Relaxed structures: Mg3Cd3S4Se2

In Mg3Cd3S4Se2, every Cd atom was replaced by Zn, Hg or Pb. Each began in the structure of Mg3Cd3S4Se2, and the atoms and the lattice relaxed within its symmetry.

Mg3Zn3S4Se2 (Cm), held on the lattice of Mg3Cd3S4Se2, relaxed in PBEsol (VASP):
{"group": "Cm", "cell": {"a": 12.636, "b": 3.808, "c": 10.78, "beta": 115.19}, "sites": [["Mg", "2a", 0.1713, 0.5, 0.3503], ["Mg", "2a", 0.3177, 0, 0.167], ["Mg", "2a", 0.3398, 0, 0.6573], ["S", "2a", 0.0006, 0, 0.7137], ["S", "2a", 0.1583, 0.5, 0.0509], ["S", "2a", 0.179, 0.5, 0.6104], ["S", "2a", 0.3102, 0, 0.4032], ["Se", "2a", 0.3552, 0, 0.9248], ["Se", "2a", 0.4948, 0.5, 0.2702], ["Zn", "2a", 0.0382, 0, 0.5189], ["Zn", "2a", 0.1379, 0.5, 0.8196], ["Zn", "2a", 0.4971, 0.5, 0.0137]]}
